Relaxed structures: GeC3O8

In GeC3O8, every Ge atom was replaced by Ti or Sn. Each began in the structure of GeC3O8, and the atoms and the lattice relaxed within its symmetry.

TiC3O8 (C2), relaxed in r2SCAN (VASP):
{"group": "C2", "cell": {"a": 5.78, "b": 5.806, "c": 6.355, "beta": 91.43}, "sites": [["C", "2a", 0, 0.6795, 0], ["C", "4c", 0.1648, 0.0091, 0.7909], ["O", "4c", 0.0206, 0.1896, 0.7751], ["O", "4c", 0.0338, 0.7998, 0.8155], ["O", "4c", 0.1853, 0.5239, 0.0387], ["O", "4c", 0.2396, 0.4927, 0.414], ["Ti", "2b", 0, 0.2902, 0.5]]}

SnC3O8 (C2), relaxed in r2SCAN (VASP):
{"group": "C2", "cell": {"a": 5.857, "b": 5.913, "c": 6.508, "beta": 90.03}, "sites": [["C", "2a", 0, 0.3185, 0], ["C", "4c", 0.1703, 0.9873, 0.2013], ["O", "4c", 0.0238, 0.8135, 0.2086], ["O", "4c", 0.0442, 0.2, 0.1789], ["O", "4c", 0.1793, 0.4755, 0.9588], ["O", "4c", 0.2384, 0.499, 0.5934], ["Sn", "2b", 0, 0.7309, 0.5]]}

SnC3O8 (C2), held on the lattice of GeC3O8, relaxed in r2SCAN (VASP):
{"group": "C2", "cell": {"a": 5.919, "b": 5.906, "c": 6.081, "beta": 90.09}, "sites": [["C", "2a", 0, 0.3248, 0], ["C", "4c", 0.1666, 0.9884, 0.2042], ["O", "4c", 0.0189, 0.8182, 0.1997], ["O", "4c", 0.0438, 0.2047, 0.1893], ["O", "4c", 0.1784, 0.4821, 0.9618], ["O", "4c", 0.244, 0.4889, 0.5804], ["Sn", "2b", 0, 0.7106, 0.5]]}

SnC3O8 (C2), held on the lattice of GeC3O8, relaxed in PBEsol (GPAW):
{"group": "C2", "cell": {"a": 5.894, "b": 5.886, "c": 6.119, "beta": 90.31}, "sites": [["C", "2a", 0, 0.3243, 0], ["C", "4c", 0.1674, 0.9884, 0.2038], ["O", "4c", 0.0194, 0.8165, 0.1994], ["O", "4c", 0.0439, 0.2042, 0.1883], ["O", "4c", 0.1786, 0.482, 0.9618], ["O", "4c", 0.2426, 0.489, 0.5822], ["Sn", "2b", 0, 0.7153, 0.5]]}
